Relaxed structures from a DFT study of Au on Y's site in Y2O3 (Ia-3)

They can include metastable forms and reference structures, such as a clean host or a free molecule. Learned potentials proposed many of the starting structures, and made any amorphous part.

A periodic cell (AuO48Y31), relaxed in r2SCAN:
80
Lattice="0 0 -10.6087 0 10.6087 0 10.6087 0 0" pbc="T T T"
Y 8.004 2.262 -10.593
Y 7.93 7.573 -10.592
O 3.844 1.387 -9.564
O 6.836 3.896 -9.576
O 1.48 6.732 -9.562
O 9.685 1.307 -9.296
O 8.81 8.998 -9.287
O 1.056 3.812 -9.237
O 6.32 6.761 -9.219
O 4.198 9.116 -9.236
O 1.229 9.668 -9.215
O 6.711 1.039 -9.116
O 3.962 4.282 -9.092
O 9.236 6.258 -9.119
Y 5.328 2.653 -8.305
Y 10.519 7.949 -8.316
Y 2.987 0.039 -7.971
Y 2.308 5.327 -7.966
Y 7.617 5.283 -7.954
Y 8.277 10.543 -7.927
Y 0.044 2.632 -7.628
Y 5.302 7.948 -7.614
O 1.396 1.042 -6.805
O 9.251 4.239 -6.802
O 3.925 6.354 -6.791
O 6.665 9.545 -6.762
O 4.266 1.479 -6.706
O 6.362 3.795 -6.675
O 1.034 6.799 -6.69
O 9.586 9.094 -6.617
O 9.145 1.383 -6.381
O 1.499 3.922 -6.37
O 3.791 9.245 -6.365
O 6.801 6.675 -6.348
Y 2.67 2.318 -5.319
Y 7.988 2.982 -5.306
Y 0.009 5.302 -5.304
Y 5.315 5.301 -5.305
Y 2.64 7.62 -5.305
Y 7.959 8.284 -5.291
Y 0.009 10.605 -5.304
Y 5.313 10.605 -5.305
O 3.828 3.926 -4.263
O 6.837 1.357 -4.246
O 9.127 6.68 -4.24
O 1.484 9.219 -4.229
O 1.043 1.509 -3.991
O 9.595 3.803 -3.92
O 4.267 6.806 -3.935
O 6.362 9.123 -3.904
O 3.962 1.058 -3.845
O 6.704 4.246 -3.818
O 1.379 6.363 -3.807
O 9.231 9.561 -3.804
Y 5.327 2.653 -2.995
Y 10.584 7.97 -2.981
Y 2.349 0.058 -2.683
Y 3.011 5.318 -2.657
Y 8.321 5.275 -2.643
Y 7.639 10.563 -2.639
Y 0.108 2.656 -2.293
Y 5.301 7.948 -2.305
O 1.394 4.343 -1.49
O 6.666 6.319 -1.517
O 3.915 9.56 -1.495
O 9.395 0.935 -1.393
O 6.428 1.484 -1.374
O 4.307 3.838 -1.39
O 9.572 6.79 -1.371
O 1.812 1.602 -1.319
O 0.939 9.294 -1.316
O 9.148 3.87 -1.047
O 3.791 6.705 -1.034
O 6.784 9.214 -1.045
Au 0.007 0 -0.002
Y 2.697 3.028 -0.016
Y 0.01 5.3 0
Y 5.313 5.301 -0.001
Y 2.624 8.34 -0.017
Y 5.314 10.604 0

A periodic cell (AuO48Y31, charge +2), relaxed in r2SCAN:
80
Lattice="0 0 -10.6087 0 10.6087 0 10.6087 0 0" pbc="T T T"
Y 5.298 -0.001 -10.607
Au 10.597 0.002 -10.607
Y 7.936 2.288 -10.59
Y 2.651 3.007 -10.554
O 9.251 9.325 -9.734
O 3.828 1.389 -9.573
O 6.809 3.924 -9.569
O 1.485 6.729 -9.566
O 9.722 1.352 -9.323
O 1.274 9.736 -9.26
O 1.026 3.838 -9.221
O 6.34 6.821 -9.248
O 4.181 9.121 -9.232
O 6.718 1.043 -9.113
O 3.91 4.26 -9.113
O 9.224 6.419 -9.12
Y 5.314 2.665 -8.295
Y 0.011 7.951 -8.321
Y 7.606 5.329 -7.954
Y 8.309 10.587 -7.95
Y 2.996 0.055 -7.947
Y 2.303 5.326 -7.945
Y 0.046 2.662 -7.602
Y 5.275 7.957 -7.617
O 1.378 1.035 -6.772
O 9.237 4.258 -6.824
O 3.907 6.36 -6.786
O 6.675 9.572 -6.817
O 4.248 1.496 -6.689
O 6.347 3.823 -6.691
O 1.03 6.821 -6.686
O 9.559 9.117 -6.726
O 9.11 1.377 -6.42
O 6.775 6.692 -6.355
O 3.778 9.248 -6.35
O 1.484 3.922 -6.349
Y 5.292 0.002 -5.302
Y 10.598 0.004 -5.301
Y 2.653 2.315 -5.285
Y 7.946 2.994 -5.324
Y 5.293 5.304 -5.304
Y 10.597 5.306 -5.305
Y 2.644 7.618 -5.28
Y 7.937 8.296 -5.326
O 6.811 1.362 -4.259
O 9.105 6.692 -4.256
O 3.809 3.92 -4.25
O 1.476 9.235 -4.191
O 1.034 1.497 -3.879
O 9.56 3.79 -3.922
O 4.244 6.79 -3.917
O 6.342 9.116 -3.92
O 3.911 1.043 -3.787
O 6.682 4.255 -3.822
O 1.35 6.351 -3.787
O 9.21 9.572 -3.834
Y 5.317 2.657 -2.995
Y 10.548 7.948 -3.001
Y 2.278 0.018 -2.659
Y 2.983 5.289 -2.651
Y 8.288 5.283 -2.663
Y 7.595 10.561 -2.661
Y 10.577 2.661 -2.288
Y 5.274 7.947 -2.312
O 1.367 4.191 -1.49
O 6.681 6.351 -1.495
O 3.874 9.571 -1.492
O 6.404 1.49 -1.376
O 4.247 3.787 -1.363
O 9.56 6.776 -1.385
O 9.316 0.879 -1.349
O 0.866 9.264 -1.282
O 9.106 3.884 -1.037
O 3.782 6.689 -1.037
O 6.766 9.223 -1.038
O 1.339 1.286 -0.874
Y 7.936 7.608 -0.05
Y 5.293 5.305 -0.001
Y 10.603 5.307 -0.003
Y 2.649 8.322 -0.021

A periodic cell (AuO48Y31, charge -2), relaxed in r2SCAN:
80
Lattice="0 0 -10.6087 0 10.6087 0 10.6087 0 0" pbc="T T T"
Y 2.665 3.032 -10.592
Y 7.952 7.614 -10.607
Y 2.646 8.261 -10.598
Au 1.127 0.264 -10.255
O 3.867 1.423 -9.563
O 6.785 3.909 -9.589
O 1.473 6.662 -9.565
O 8.898 9.069 -9.362
O 1.06 3.828 -9.227
O 6.327 6.77 -9.236
O 4.277 9.129 -9.218
O 6.653 1.017 -9.124
O 9.379 1.679 -9.114
O 3.934 4.281 -9.111
O 9.207 6.256 -9.143
O 1.386 9.407 -8.862
Y 5.33 2.642 -8.323
Y 10.5 7.931 -8.294
Y 8.323 0.021 -8.006
Y 2.292 5.311 -7.96
Y 7.603 5.267 -7.976
Y 3.031 0.022 -7.941
Y 10.602 2.63 -7.636
Y 5.329 7.967 -7.617
O 1.4 1.047 -6.784
O 9.222 4.258 -6.792
O 3.931 6.348 -6.809
O 6.683 9.579 -6.788
O 4.274 1.501 -6.675
O 6.347 3.8 -6.678
O 1.021 6.776 -6.69
O 9.571 9.105 -6.632
O 6.803 6.673 -6.358
O 9.136 1.382 -6.29
O 1.508 3.931 -6.339
O 3.828 9.222 -6.345
Y 2.638 2.296 -5.295
Y 7.966 2.986 -5.293
Y 5.304 5.3 -5.31
Y 10.601 5.291 -5.319
Y 2.638 7.603 -5.335
Y 7.957 8.309 -5.307
Y 5.308 10.598 -5.301
Y 10.601 10.605 -5.307
O 6.77 1.378 -4.277
O 3.805 3.927 -4.264
O 9.093 6.659 -4.287
O 1.49 9.22 -4.33
O 1.042 1.48 -3.94
O 9.564 3.825 -3.937
O 4.255 6.8 -3.939
O 6.331 9.096 -3.942
O 3.909 1.017 -3.816
O 6.67 4.254 -3.811
O 1.379 6.322 -3.848
O 9.225 9.546 -3.806
Y 5.285 2.631 -3
Y 0.003 7.939 -3.01
Y 2.993 5.32 -2.653
Y 8.297 5.304 -2.655
Y 2.292 10.529 -2.655
Y 7.62 0.011 -2.649
Y 10.581 2.644 -2.327
Y 5.307 7.961 -2.311
O 9.097 1.238 -1.706
O 1.392 4.297 -1.488
O 6.662 6.328 -1.522
O 1.268 8.846 -1.539
O 3.97 9.57 -1.507
O 6.274 1.471 -1.392
O 4.259 3.823 -1.391
O 9.548 6.8 -1.397
O 1.582 1.496 -1.2
O 6.8 9.216 -1.061
O 9.113 3.969 -1.043
O 3.826 6.676 -1.032
Y 7.998 2.273 -0.042
Y 5.318 5.292 -0.013
Y 10.604 5.304 -0.018
Y 5.311 10.604 -0.006

A periodic cell (AuO48Y31, charge -4), relaxed in r2SCAN:
80
Lattice="0 0 -10.6087 0 10.6087 0 10.6087 0 0" pbc="T T T"
Y 2.595 2.949 -10.567
Y 5.263 5.319 -10.601
Y 7.948 7.632 -10.591
Y 2.591 8.32 -10.537
Au 0.701 0.694 -9.909
O 3.903 1.423 -9.592
O 6.726 3.934 -9.615
O 1.463 6.608 -9.635
O 8.925 9.117 -9.382
O 4.364 9.145 -9.253
O 1.015 3.903 -9.186
O 6.336 6.775 -9.219
O 6.61 0.976 -9.144
O 3.916 4.275 -9.089
O 9.183 6.277 -9.13
O 9.025 2.019 -8.912
O 1.706 9.018 -8.58
Y 5.319 2.631 -8.335
Y 10.536 7.952 -8.28
Y 2.947 0.039 -8.013
Y 8.319 0.067 -8.017
Y 7.612 5.237 -7.978
Y 2.274 5.321 -7.98
Y 0.042 2.594 -7.661
Y 5.323 7.993 -7.625
O 3.934 6.35 -6.818
O 6.715 9.583 -6.804
O 1.424 1.017 -6.705
O 4.274 1.518 -6.693
O 6.351 3.791 -6.674
O 9.222 4.282 -6.739
O 0.99 6.723 -6.675
O 9.553 9.089 -6.637
O 6.801 6.663 -6.354
O 1.517 3.917 -6.335
O 3.872 9.224 -6.324
O 9.143 1.356 -6.249
Y 2.629 7.615 -5.377
Y 5.319 0.008 -5.345
Y 2.63 2.276 -5.29
Y 7.992 2.984 -5.283
Y 0.007 5.263 -5.289
Y 5.292 5.294 -5.315
Y 7.963 8.296 -5.306
Y 0.001 10.579 -5.31
O 6.774 1.39 -4.273
O 3.789 3.936 -4.258
O 9.102 6.653 -4.273
O 1.477 9.184 -4.335
O 0.975 1.465 -4
O 6.336 9.102 -3.955
O 3.933 0.995 -3.883
O 9.582 3.805 -3.893
O 4.252 6.803 -3.948
O 6.662 4.256 -3.808
O 1.39 6.337 -3.835
O 9.222 9.525 -3.795
Y 5.235 2.633 -2.997
Y 0.021 7.951 -2.976
Y 7.633 0.022 -2.658
Y 2.329 10.531 -2.66
Y 2.984 5.327 -2.615
Y 8.295 5.301 -2.645
Y 0.067 2.591 -2.291
Y 5.3 7.964 -2.314
O 9.121 1.225 -1.681
O 2.021 1.701 -1.586
O 1.356 4.36 -1.466
O 6.651 6.335 -1.509
O 1.228 8.927 -1.489
O 3.973 9.555 -1.517
O 6.272 1.478 -1.427
O 4.281 3.871 -1.386
O 9.524 6.814 -1.388
O 9.092 3.972 -1.054
O 6.812 9.221 -1.086
O 3.804 6.717 -1.024
Y 7.948 2.329 -0.08
Y 5.301 0.002 -0.029
Y 10.58 5.301 0

A periodic cell (AuO48Y31, charge -3, atomic moments summing to 0.7 μB), relaxed in r2SCAN:
80
Lattice="0 0 -10.6087 0 10.6087 0 10.6087 0 0" pbc="T T T"
Y 2.628 2.97 -10.586
Y 7.958 7.608 -10.599
Y 2.615 8.303 -10.583
Au 0.691 0.656 -9.951
O 3.884 1.403 -9.578
O 6.77 3.917 -9.597
O 1.482 6.629 -9.6
O 8.907 9.076 -9.366
O 1.045 3.867 -9.208
O 6.337 6.764 -9.231
O 4.337 9.131 -9.237
O 6.647 1.009 -9.137
O 9.255 1.787 -9.066
O 3.938 4.267 -9.103
O 9.207 6.26 -9.14
O 1.563 9.225 -8.797
Y 5.325 2.631 -8.326
Y 10.54 7.945 -8.294
Y 2.985 0.024 -7.995
Y 8.316 0.02 -8.004
Y 2.296 5.309 -7.978
Y 7.617 5.257 -7.979
Y 0.039 2.609 -7.642
Y 5.33 7.975 -7.626
O 9.235 4.256 -6.78
O 3.942 6.346 -6.815
O 6.699 9.571 -6.795
O 1.417 1.03 -6.739
O 4.281 1.505 -6.685
O 6.36 3.794 -6.68
O 1.024 6.751 -6.689
O 9.567 9.094 -6.639
O 6.808 6.664 -6.36
O 9.146 1.368 -6.288
O 1.52 3.922 -6.343
O 3.843 9.221 -6.35
Y 2.643 7.603 -5.353
Y 2.646 2.282 -5.297
Y 7.988 2.98 -5.294
Y 0.007 5.277 -5.312
Y 5.309 5.295 -5.314
Y 7.967 8.294 -5.31
Y 0.004 10.59 -5.309
Y 5.311 10.601 -5.328
O 6.78 1.376 -4.284
O 3.809 3.928 -4.262
O 9.107 6.651 -4.286
O 1.485 9.194 -4.343
O 1.023 1.469 -3.977
O 6.336 9.092 -3.954
O 3.933 1.011 -3.851
O 9.584 3.811 -3.925
O 4.261 6.795 -3.944
O 6.678 4.248 -3.815
O 1.392 6.323 -3.844
O 9.226 9.531 -3.807
Y 5.272 2.628 -3.005
Y 0.025 7.943 -2.999
Y 7.625 0.01 -2.663
Y 8.308 5.296 -2.656
Y 2.323 10.529 -2.657
Y 2.995 5.316 -2.634
Y 0.034 2.606 -2.309
Y 5.308 7.954 -2.311
O 9.094 1.241 -1.715
O 1.384 4.32 -1.478
O 6.665 6.322 -1.518
O 1.253 8.894 -1.527
O 3.979 9.555 -1.508
O 1.801 1.549 -1.373
O 6.278 1.469 -1.414
O 4.272 3.829 -1.387
O 9.545 6.8 -1.398
O 9.11 3.967 -1.055
O 6.814 9.211 -1.076
O 3.825 6.685 -1.035
Y 7.966 2.31 -0.079
Y 5.295 5.297 -0.006
Y 10.606 5.3 -0.012
Y 5.315 10.598 -0.015

A periodic cell (AuO48Y31, charge -1, atomic moments summing to 1 μB), relaxed in r2SCAN:
80
Lattice="0 0 -10.6087 0 10.6087 0 10.6087 0 0" pbc="T T T"
Y 7.945 2.325 -10.587
Y 2.634 2.975 -10.595
O 3.803 1.383 -9.562
O 6.767 3.941 -9.563
O 1.492 6.678 -9.568
O 9.105 9.28 -9.565
O 1.047 3.822 -9.223
O 6.357 6.81 -9.241
O 4.268 9.129 -9.223
O 1.383 9.564 -9.158
O 6.624 1.03 -9.109
O 3.915 4.26 -9.121
O 9.23 6.368 -9.125
O 9.296 1.79 -9.023
Y 5.292 2.651 -8.3
Y 0 7.993 -8.337
Y 2.98 0.011 -7.976
Y 8.316 0.071 -7.972
Y 2.302 5.31 -7.96
Y 7.613 5.302 -7.963
Y 10.593 2.676 -7.589
Y 5.314 7.974 -7.621
O 1.375 1.05 -6.798
O 9.22 4.29 -6.77
O 3.934 6.35 -6.811
O 6.689 9.582 -6.8
O 4.251 1.497 -6.679
O 6.345 3.813 -6.682
O 1.034 6.811 -6.703
O 9.565 9.13 -6.703
O 6.796 6.686 -6.357
O 3.815 9.232 -6.361
O 9.121 1.384 -6.268
O 1.513 3.948 -6.328
Y 5.303 0 -5.307
Y 10.608 0 -5.307
Y 2.641 2.296 -5.29
Y 7.958 3 -5.289
Y 5.303 5.304 -5.307
Y 10.607 5.304 -5.307
Y 2.649 7.609 -5.325
Y 7.965 8.313 -5.324
O 6.791 1.376 -4.253
O 3.811 3.922 -4.257
O 9.093 6.66 -4.286
O 1.485 9.224 -4.346
O 1.041 1.479 -3.911
O 9.572 3.797 -3.911
O 4.261 6.795 -3.932
O 6.355 9.112 -3.934
O 3.917 1.026 -3.814
O 6.672 4.259 -3.803
O 1.386 6.319 -3.843
O 9.23 9.558 -3.816
Y 5.293 2.634 -2.993
Y 0.013 7.933 -3.025
Y 2.993 5.306 -2.651
Y 8.304 5.297 -2.654
Y 2.29 10.537 -2.642
Y 7.627 10.598 -2.638
Y 10.606 2.614 -2.277
Y 5.314 7.957 -2.313
O 1.31 8.818 -1.591
O 9.224 1.044 -1.455
O 1.376 4.239 -1.489
O 6.692 6.348 -1.493
O 3.982 9.578 -1.505
O 6.337 1.479 -1.391
O 4.249 3.798 -1.373
O 9.559 6.786 -1.391
O 3.84 6.667 -1.051
O 6.804 9.225 -1.053
O 1.501 1.328 -1.048
O 9.114 3.93 -1.046
Au -0.001 0 -0.001
Y 5.304 -0.001 -0.002
Y 5.304 5.304 -0.002
Y 10.608 5.304 -0.003
Y 7.972 7.633 -0.019
Y 2.661 8.283 -0.028

A periodic cell (AuO48Y31, charge +1, atomic moments summing to 0.9 μB), relaxed in r2SCAN:
80
Lattice="0 0 -10.6087 0 10.6087 0 10.6087 0 0" pbc="T T T"
Y 7.977 2.277 -10.592
Y 2.678 3.013 -10.589
O 3.844 1.389 -9.565
O 6.828 3.914 -9.571
O 1.489 6.728 -9.564
O 9.061 9.183 -9.529
O 9.703 1.342 -9.306
O 1.05 3.829 -9.229
O 6.344 6.8 -9.235
O 4.198 9.121 -9.234
O 1.267 9.692 -9.234
O 6.72 1.043 -9.115
O 3.943 4.272 -9.104
O 9.234 6.348 -9.119
Y 5.328 2.66 -8.3
Y 10.585 7.948 -8.32
Y 2.997 0.047 -7.959
Y 2.314 5.327 -7.954
Y 7.619 5.306 -7.954
Y 8.306 10.57 -7.941
Y 0.05 2.649 -7.618
Y 5.291 7.953 -7.616
O 1.393 1.042 -6.786
O 9.251 4.249 -6.814
O 3.923 6.358 -6.788
O 6.679 9.556 -6.799
O 4.264 1.489 -6.695
O 6.362 3.811 -6.683
O 1.042 6.81 -6.686
O 9.572 9.105 -6.677
O 9.135 1.379 -6.4
O 1.499 3.923 -6.36
O 6.795 6.684 -6.354
O 3.792 9.247 -6.358
Y 0.006 0 -5.305
Y 5.311 0 -5.306
Y 2.669 2.319 -5.301
Y 7.973 2.988 -5.318
Y 0.005 5.305 -5.305
Y 5.31 5.304 -5.306
Y 2.648 7.62 -5.293
Y 7.953 8.29 -5.31
O 6.829 1.362 -4.253
O 3.828 3.924 -4.256
O 9.121 6.686 -4.249
O 1.486 9.229 -4.209
O 1.05 1.505 -3.934
O 9.579 3.799 -3.925
O 4.259 6.797 -3.927
O 6.357 9.119 -3.916
O 3.943 1.053 -3.812
O 6.698 4.251 -3.822
O 1.371 6.36 -3.796
O 9.227 9.567 -3.825
Y 5.332 2.656 -2.994
Y 10.57 7.96 -2.993
Y 2.315 0.039 -2.669
Y 3.002 5.302 -2.657
Y 8.307 5.281 -2.656
Y 7.624 10.562 -2.652
Y 0.036 2.661 -2.291
Y 5.293 7.948 -2.311
O 1.387 4.261 -1.49
O 6.679 6.337 -1.506
O 3.9 9.564 -1.496
O 9.353 0.917 -1.377
O 6.422 1.486 -1.375
O 4.277 3.809 -1.375
O 9.571 6.779 -1.38
O 0.917 9.267 -1.304
O 1.56 1.427 -1.082
O 9.132 3.88 -1.046
O 3.793 6.694 -1.039
O 6.777 9.219 -1.045
Au 0.005 0.001 -0.001
Y 5.31 0 0
Y 0.005 5.304 0.001
Y 5.311 5.304 0
Y 7.944 7.595 -0.021
Y 2.645 8.332 -0.018

A periodic cell (AuO48Y31), relaxed in r2SCAN:
80
Lattice="0 0 -10.6087 0 10.6087 0 10.6087 0 0" pbc="T T T"
Y 5.326 0.049 -10.601
Y 7.949 7.629 -10.603
Y 2.654 8.338 -10.586
O 4.052 1.615 -9.929
O 6.78 3.94 -9.579
O 1.477 6.723 -9.56
O 9.166 9.236 -9.567
O 9.572 1.51 -9.246
O 1.019 3.838 -9.243
O 6.298 6.859 -9.232
O 6.729 1.044 -9.113
O 3.904 4.307 -9.125
O 9.204 6.349 -9.101
O 4.094 9.352 -9.038
O 1.39 9.617 -9.032
Y 5.269 2.623 -8.388
Y 10.595 7.931 -8.27
Y 8.329 0.001 -7.957
Y 2.291 5.303 -7.959
Y 7.573 5.305 -7.96
Au 2.783 10.607 -7.952
Y 10.597 2.675 -7.647
Y 5.268 7.987 -7.529
O 1.392 0.985 -6.882
O 4.101 1.262 -6.876
O 9.206 4.26 -6.819
O 3.903 6.305 -6.794
O 6.729 9.566 -6.802
O 6.302 3.756 -6.687
O 1.019 6.768 -6.675
O 9.572 9.097 -6.671
O 1.477 3.884 -6.357
O 9.169 1.372 -6.349
O 6.78 6.672 -6.342
O 4.039 9.005 -6
Y 2.656 2.269 -5.331
Y 7.95 2.98 -5.317
Y 5.287 5.279 -5.311
Y 10.599 5.288 -5.298
Y 2.657 7.569 -5.27
Y 7.959 8.286 -5.299
Y 0.006 10.557 -5.296
Y 5.325 10.562 -5.318
O 6.815 1.378 -4.262
O 3.796 3.888 -4.296
O 9.118 6.675 -4.254
O 1.489 9.215 -4.225
O 1.059 1.489 -3.977
O 9.549 3.801 -3.939
O 4.271 6.738 -3.887
O 6.39 9.112 -3.909
O 3.937 1.048 -3.847
O 6.681 4.252 -3.82
O 1.352 6.326 -3.79
O 9.252 9.557 -3.814
Y 5.311 2.649 -2.996
Y 0.003 7.944 -2.976
Y 2.335 0 -2.655
Y 7.627 0.001 -2.656
Y 3.001 5.304 -2.655
Y 8.287 5.305 -2.655
Y 0.004 2.663 -2.334
Y 5.31 7.961 -2.312
O 9.253 1.049 -1.494
O 1.352 4.284 -1.519
O 6.68 6.358 -1.49
O 3.936 9.561 -1.458
O 6.392 1.497 -1.4
O 4.272 3.874 -1.423
O 9.549 6.806 -1.37
O 1.059 9.118 -1.332
O 1.489 1.392 -1.083
O 9.118 3.933 -1.057
O 3.794 6.721 -1.015
O 6.815 9.232 -1.048
Y 0.004 0.049 -0.013
Y 7.96 2.324 -0.009
Y 2.657 3.04 -0.041
Y 5.287 5.33 0.001
Y 10.598 5.319 -0.01

A periodic cell (AuO48Y31, charge +2), relaxed in r2SCAN:
80
Lattice="0 0 -10.6087 0 10.6087 0 10.6087 0 0" pbc="T T T"
Y 7.965 7.64 -10.599
O 6.786 3.942 -9.563
O 1.489 6.726 -9.557
O 9.208 9.251 -9.558
O 3.573 1.328 -9.487
O 9.559 1.504 -9.233
O 1.018 3.852 -9.242
O 6.294 6.853 -9.232
O 6.665 1.064 -9.132
O 3.915 4.239 -9.128
O 9.213 6.376 -9.094
O 4.261 9.325 -9.089
O 1.583 9.642 -9.005
Y 5.312 2.676 -8.327
Y 0.014 7.943 -8.271
Au 3.068 0.001 -7.958
Y 8.309 0 -7.959
Y 2.304 5.305 -7.959
Y 7.611 5.304 -7.959
Y 0.014 2.667 -7.648
Y 5.311 7.934 -7.59
O 1.583 0.969 -6.913
O 4.262 1.284 -6.828
O 9.213 4.231 -6.823
O 3.915 6.369 -6.789
O 6.664 9.544 -6.786
O 6.294 3.756 -6.686
O 1.018 6.757 -6.676
O 9.56 9.104 -6.684
O 9.208 1.357 -6.36
O 1.49 3.883 -6.361
O 6.786 6.668 -6.356
O 3.573 9.281 -6.431
Y 2.665 2.291 -5.307
Y 7.965 2.968 -5.318
Y 5.295 5.302 -5.297
Y 10.59 5.276 -5.3
Y 2.588 7.576 -5.291
Y 7.97 8.277 -5.303
Y 0.028 10.542 -5.308
Y 5.335 10.565 -5.272
O 6.785 1.346 -4.292
O 3.807 3.911 -4.277
O 9.12 6.676 -4.252
O 1.494 9.207 -4.21
O 1.062 1.493 -3.997
O 3.938 1.035 -3.852
O 9.541 3.795 -3.943
O 4.244 6.807 -3.93
O 6.352 9.101 -3.922
O 6.679 4.245 -3.828
O 1.359 6.331 -3.812
O 9.249 9.569 -3.826
Y 5.303 2.66 -3.006
Y 10.603 7.944 -2.968
Y 2.322 0 -2.655
Y 7.633 0 -2.655
Y 2.99 5.305 -2.654
Y 8.284 5.304 -2.654
Y 10.604 2.666 -2.341
Y 5.303 7.949 -2.303
O 9.249 1.04 -1.483
O 1.359 4.278 -1.498
O 6.679 6.364 -1.481
O 3.938 9.574 -1.456
O 6.352 1.508 -1.387
O 4.244 3.803 -1.379
O 9.541 6.814 -1.366
O 1.062 9.116 -1.312
O 1.494 1.402 -1.099
O 9.12 3.932 -1.057
O 3.806 6.699 -1.032
O 6.785 9.264 -1.017
Y 5.333 0.045 -0.036
Y 0.028 0.067 -0.002
Y 7.97 2.332 -0.007
Y 2.589 3.034 -0.02
Y 5.295 5.308 -0.012
Y 10.59 5.332 -0.009
Y 2.664 8.318 -0.001

A periodic cell (AuO48Y31, charge +4), relaxed in r2SCAN:
80
Lattice="0 0 -10.6087 0 10.6087 0 10.6087 0 0" pbc="T T T"
O 6.785 3.953 -9.572
O 1.411 6.746 -9.57
O 9.289 9.238 -9.549
O 3.673 1.321 -9.392
O 9.546 1.506 -9.264
O 1.028 3.863 -9.246
O 6.278 6.889 -9.232
O 3.947 8.914 -9.22
O 6.63 1.026 -9.142
O 3.916 4.262 -9.129
O 9.174 6.345 -9.098
O 2.553 9.345 -8.85
Y 5.343 2.727 -8.336
Y 10.514 7.815 -8.244
Y 8.313 -0.001 -7.971
Y 2.304 5.32 -7.962
Y 7.582 5.306 -7.949
Au 3.281 0.214 -7.739
Y 10.587 2.715 -7.671
Y 5.325 7.903 -7.545
O 1.518 0.909 -6.885
O 9.211 4.256 -6.834
O 3.901 6.398 -6.779
O 6.64 9.578 -6.805
O 4.266 1.553 -6.665
O 6.323 3.784 -6.687
O 1.023 6.757 -6.671
O 9.551 9.1 -6.688
O 9.225 1.368 -6.378
O 1.476 3.878 -6.376
O 6.77 6.686 -6.353
O 3.685 9.402 -6.334
Y 7.971 2.992 -5.31
Y 5.291 5.304 -5.295
Y 10.59 5.285 -5.3
Y 2.591 7.602 -5.28
Y 7.954 8.287 -5.306
Y 10.592 10.536 -5.27
Y 5.364 0.009 -5.223
Y 2.626 2.355 -5.236
O 6.818 1.378 -4.263
O 3.811 3.918 -4.271
O 9.105 6.685 -4.271
O 1.477 9.219 -4.226
O 1.029 1.494 -3.97
O 4.242 6.813 -3.95
O 9.549 3.814 -3.944
O 6.348 9.124 -3.921
O 3.933 1.059 -3.811
O 6.676 4.26 -3.833
O 1.362 6.342 -3.814
O 9.218 9.572 -3.816
Y 5.306 2.675 -2.991
Y 10.57 7.934 -3.001
Y 2.314 0.015 -2.667
Y 7.603 0.002 -2.659
Y 2.98 5.27 -2.691
Y 8.272 5.312 -2.664
Y 10.59 2.694 -2.347
Y 5.309 7.935 -2.339
O 9.204 1.064 -1.515
O 1.357 4.272 -1.496
O 6.682 6.375 -1.479
O 3.903 9.53 -1.481
O 6.298 1.471 -1.366
O 4.243 3.786 -1.366
O 9.542 6.811 -1.371
O 0.982 9.149 -1.353
O 1.484 1.395 -1.06
O 9.093 3.924 -1.065
O 3.807 6.633 -1.114
O 6.768 9.265 -0.993
Y 2.552 8.12 -0.264
Y 5.302 0.03 -0.076
Y 10.517 0.104 -0.129
Y 7.926 2.342 -0.01
Y 2.593 3.037 -0.014
Y 5.296 5.306 -0.021
Y 10.555 5.297 -0.025
Y 7.957 7.637 -0.005

A periodic cell (AuO48Y31, charge -2), relaxed in r2SCAN:
80
Lattice="0 0 -10.6087 0 10.6087 0 10.6087 0 0" pbc="T T T"
Y 5.288 0.002 -10.591
Y 5.283 5.321 -10.598
Y 2.697 8.331 -10.597
O 3.979 1.521 -9.805
O 6.784 3.925 -9.589
O 1.489 6.702 -9.586
O 9.1 9.228 -9.583
O 4.505 8.889 -9.461
O 9.561 1.506 -9.251
O 1.025 3.837 -9.245
O 6.383 6.756 -9.213
O 1.3 9.592 -9.175
O 6.712 1.034 -9.124
O 3.904 4.304 -9.115
O 9.237 6.34 -9.127
Y 5.249 2.598 -8.334
Y 10.597 7.95 -8.302
Y 8.303 0.007 -7.971
Y 2.286 5.317 -7.966
Y 7.598 5.298 -7.964
Y 0.008 2.652 -7.619
Y 5.289 7.984 -7.634
Au 2.56 9.573 -7.589
O 9.23 4.27 -6.794
O 3.902 6.348 -6.805
O 6.686 9.58 -6.824
O 1.281 1.178 -6.719
O 6.372 3.858 -6.711
O 0.975 6.751 -6.679
O 9.545 9.105 -6.698
O 4.425 1.697 -6.541
O 9.066 1.378 -6.36
O 6.783 6.699 -6.352
O 1.501 3.967 -6.345
O 3.922 9.172 -6.125
Y 0.044 0.005 -5.363
Y 2.659 2.286 -5.375
Y 5.32 0.088 -5.349
Y 7.934 3.009 -5.33
Y 5.28 5.293 -5.335
Y 10.593 5.286 -5.302
Y 2.607 7.577 -5.297
Y 7.936 8.317 -5.313
O 6.809 1.411 -4.253
O 3.79 3.943 -4.261
O 9.091 6.685 -4.262
O 1.476 9.214 -4.249
O 1.03 1.479 -3.905
O 9.538 3.807 -3.925
O 4.254 6.793 -3.932
O 6.349 9.136 -3.942
O 3.919 1.051 -3.798
O 6.664 4.279 -3.823
O 1.35 6.346 -3.802
O 9.228 9.572 -3.826
Y 5.285 2.66 -3.001
Y 10.588 7.976 -2.998
Y 2.296 0.008 -2.664
Y 7.609 0.012 -2.672
Y 2.997 5.31 -2.66
Y 8.281 5.306 -2.657
Y 10.606 2.652 -2.321
Y 5.295 7.982 -2.326
O 9.228 1.053 -1.508
O 1.362 4.275 -1.522
O 6.664 6.35 -1.498
O 3.916 9.574 -1.539
O 6.371 1.506 -1.409
O 4.26 3.851 -1.398
O 9.543 6.806 -1.386
O 1.028 9.126 -1.384
O 1.472 1.393 -1.053
O 3.788 6.693 -1.062
O 6.833 9.226 -1.099
O 9.107 3.938 -1.047
Y 10.598 0.025 -0.02
Y 7.934 2.311 -0.013
Y 2.663 2.995 -0.002
Y 0.003 5.318 -0.017
Y 7.933 7.617 -0.004
